Monoclinic WCr3O12 from first principles

WCr3O12 was modelled from WMo3O12 (Pm; itself made from MoO3 by substitution) by replacing Mo by Cr.

The DFT code relaxed the cell in rVV10, with the DFT code's soft PAW datasets, plane waves to 420 eV, Gaussian smearing of 0.1 eV. That geometry also served for the hybrid HSE06 and r2SCAN+rVV10.

Computing times, on virtual CPUs of a shared Intel Xeon (Granite Rapids) server
Method | k-points | One run
rVV10 | 9×9×3 | 3.8 min on 2 CPUs
r2SCAN+rVV10 | 9×9×3 | 5.4 min on 1 CPU
HSE06 | 5×5×2 | 1.8 min on 12 CPUs
One run is the wall time to compute the 16-atom cell from scratch, at fixed geometry with those k-points, plus any analysis of its bands, orbitals and charges, which differs between methods.

The HSE06 k-mesh misses a band edge, which was reached by a step of 0.10 eV along the rVV10 bands. The properties listed below are for a state with no moment on Cr. Spin-orbit coupling is left out of the properties listed below, though the crystal holds W. In rVV10, the conduction edge lies off the points of symmetry and was only roughly located, which at times puts the electron mass 10% or more off. The geometry comes from the rVV10 functional, which tends to make lattice constants too large, by up to about 3%.

The crystal is monoclinic (Pm). Its primitive cell in POSCAR format:
WCr3O12
1.0
4.1097 0 0.0104
0 3.5238 0
0.0232 0 13.4544
O Cr W
12 3 1
Direct
0.4623 0.5 0.7122
0.5359 0 0.2924
0.96 0 0.7745
0.0372 0.5 0.2312
0.5061 0.5 0.4431
0.4893 0 0.5624
0.9958 0 0.0583
0.0029 0.5 0.9265
0.9954 0.5 0.5891
0.5085 0 0.9035
0.0002 0 0.4161
0.5234 0.5 0.0919
0.3813 0.5 0.5968
0.6145 0 0.4074
0.895 0 0.89
0.0924 0.5 0.1045

Property | rVV10 | HSE06 | r2SCAN+rVV10
Band gap (eV) | 1.14 | 2.30 | 1.32
Formation energy (eV/atom) | −1.829 | n/a | n/a
Volume per atom (Å³) | 12.18 | n/a | n/a
Harmonic-mean electron mass (m_e) | 1.822 | n/a | 1.865
Harmonic-mean hole mass (m_e) | 2.29 | n/a | 2.30

In rVV10 the gap is indirect; the valence edge is mainly O p; the conduction edge is mainly Cr d and O p.